Computed properties of Zr4GaSi (I422)

The starting structure is a calculated one, made by putting other elements into a structure from the Materials Project or the Crystallography Open Database and relaxing it with the learned potential PET-OMat.

The geometry is from r2SCAN (our DFT code, 500 eV cutoff) under symmetry constraints. Values from PBEsol (our DFT code) follow a separate relaxation.

Computing times, on virtual CPUs of a shared AMD EPYC server
Method | k-points | One run
r2SCAN (our DFT code) | 8×8×8 | 55 s on 1 CPU
PBEsol (our DFT code) | 8×8×8 | 31 s on 1 CPU
MS2 (GPAW) | 8×8×8 | not given
HSE06 (our DFT code) | 7×7×7 | 68 s on 4 CPUs
HISS (our DFT code) | 7×7×7 | 64 s on 4 CPUs
One run is the wall time to compute the 6-atom cell from scratch, at fixed geometry with those k-points, plus any analysis of its bands, orbitals and charges, which differs between methods.

The plasma energy is the unscreened one, from the bands' slopes on the Fermi surface, which was sampled on a fine grid of its own, and not on the k-mesh. It is not the plasmon's energy, which is shifted by transitions between bands. Among metals that have been measured, Drude fits to optical data mostly come within 10% of such values for simple and noble metals. They are up to about 40% lower for transition metals and their compounds, and lower still for strongly correlated ones. The mean over directions is a root mean square. The resistivity is only the part that phonons cause in a perfect, ordered crystal, by the Boltzmann equation with harmonic phonons and no thermal expansion. In tests, half of 74 compounds measured 1.1 to 2 times r2SCAN's value, or 1.2 to 2.1 times PBEsol's, in part from their defects. A quarter measured more, carbides often several times as much, and a few about a third less than was computed. The mean over directions is the inverse of the mean conductivity, and is near a polycrystal's value.

Property | r2SCAN | PBEsol
Formation energy (eV/atom) | −0.687 | −0.678
Volume per atom (Å³) | 19.87 | 19.27
Resistivity from phonons at 300 K (mean over directions), in μΩ cm | 29.7 | 26.0
Drude plasma energy (mean over directions), in eV | 3.96 | 4.01

It has no band gap in r2SCAN, and the states at the Fermi level are mainly Zr d. It has none in HSE06 or HISS either.

At 0 K, r2SCAN finds no imaginary vibration in a supercell of 48 atoms.

The crystal is tetragonal (I422). Its primitive cell in extended XYZ format, in Å:
6
Lattice="-3.3254 3.3254 2.6958 3.3254 -3.3254 2.6958 3.3254 3.3254 -2.6958" pbc="T T T"
Si 0 0 2.696
Ga 0 0 0
Zr 1.036 4.361 1.348
Zr 2.289 1.036 1.348
Zr -1.036 2.289 1.348
Zr 4.361 -1.036 1.348